Relaxed structures: PtMoS4

In PtMoS4, every Mo atom was replaced by W or Re. Each began in the structure of PtMoS4, and the atoms and the lattice relaxed within its symmetry.

PtWS4 (P2/m), unstable to distortion according to a learned potential, relaxed in rev-vdW-DF2 (VASP):
{"group": "P2/m", "cell": {"a": 5.336, "b": 3.41, "c": 6.236, "beta": 91.66}, "sites": [["Pt", "1f", 0, 0.5, 0.5], ["S", "2m", 0.2439, 0, 0.3283], ["S", "2n", 0.2543, 0.5, 0.8315], ["W", "1a", 0, 0, 0]]}
